Relaxed structures: Sr

Films of Sr with (10-10) faces were cut to different thicknesses. Each has the bulk's composition, and bare surfaces. The in-plane lattice was held at the bulk's, and all atoms relaxed.

The (10-10) surface of Sr (P63/mmc), 3.6 Å film, relaxed in r2SCAN (VASP):
2
Lattice="4.2869 0 0 0 7.168 0 0 0 14.2052" pbc="T T F"
Sr 2.143 5.376 6.747
Sr 0 1.792 7.458

The (10-10) surface of Sr (P63/mmc), 7.2 Å film, relaxed in r2SCAN (VASP):
4
Lattice="4.2869 0 0 0 7.168 0 0 0 17.8209" pbc="T T F"
Sr 2.143 5.376 6.487
Sr 0 1.792 7.783
Sr 0 5.376 10.038
Sr 2.143 1.792 11.334

The (10-10) surface of Sr (P63/mmc), 10.8 Å film, relaxed in r2SCAN (VASP):
6
Lattice="4.2869 0 0 0 7.168 0 0 0 21.4365" pbc="T T F"
Sr 2.143 5.376 6.444
Sr 0 1.792 7.686
Sr 0 5.376 10.05
Sr 2.143 1.792 11.386
Sr 2.143 5.376 13.75
Sr 0 1.792 14.993

The (10-10) surface of Sr (P63/mmc), 10.8 Å film, relaxed in PBEsol (GPAW):
6
Lattice="4.1749 0 0 0 6.9234 0 0 0 21.4365" pbc="T T F"
Sr 2.087 5.193 6.519
Sr 0 1.731 7.759
Sr 0 5.193 10.059
Sr 2.087 1.731 11.377
Sr 2.087 5.193 13.678
Sr 0 1.731 14.917

The (10-10) surface of Sr (P63/mmc), 14.5 Å film, relaxed in r2SCAN (VASP):
8
Lattice="4.2869 0 0 0 7.168 0 0 0 25.0522" pbc="T T F"
Sr 2.143 5.376 6.404
Sr 0 1.792 7.627
Sr 0 5.376 9.996
Sr 2.143 1.792 11.312
Sr 2.143 5.376 13.74
Sr 0 1.792 15.056
Sr 0 5.376 17.425
Sr 2.143 1.792 18.648
